Crystal record: Mo2NbCN2 (Pm)

This crystal was modelled from Ta2NbCN2 (Pm; itself made from TaN by substitution) by replacing Ta by Mo.

Method
PBEsol: plane-wave DFT (Quantum ESPRESSO), gave the structure
MACE-MPA-0: machine-learned potential, relaxed for itself

Computing times, on virtual CPUs of a shared server
Method | k-points | One run
PBEsol (Quantum ESPRESSO) | 9×13×9 | 3 min on 8 CPUs
LAK (VASP) | 9×13×9 | not given
MACE-MPA-0 | n/a | under 1 s on 1 CPU
One run is the wall time to compute the 6-atom cell from scratch, at fixed geometry with those k-points, plus any analysis of its bands, orbitals and charges, which differs between methods.

The density of states is a broadened average over interpolated bands, and can be 20% or more from the value at the Fermi level itself. The formation energy's elemental references include diamond-cubic C.

Structure
The crystal is monoclinic (Pm). Its primitive cell in extended XYZ format, in Å:
6
Lattice="5.1917 0 -0.0674 0 2.8534 0 -2.6545 0 4.4435" pbc="T T T"
C 1.584 0 2.671
N 1.993 0 -0.017
N 4.145 0 1.619
Nb -0.038 1.427 2.937
Mo 0.023 0 0.026
Mo 2.56 1.427 1.448

Stability
At 0 K, MACE-MPA-0 finds it unstable, with imaginary vibration in a supercell of 48 atoms (down to 86i cm⁻¹).

Properties
Property | PBEsol | MACE-MPA-0
Formation energy (eV/atom) | −0.585 | −0.353
Volume per atom (Å³) | 10.89 | 11.14
Bulk modulus (GPa) | n/a | 243
Density of states at E_F (states/eV per atom) | 0.42 | n/a

It has no band gap in PBEsol, and the states at the Fermi level are mainly Mo d.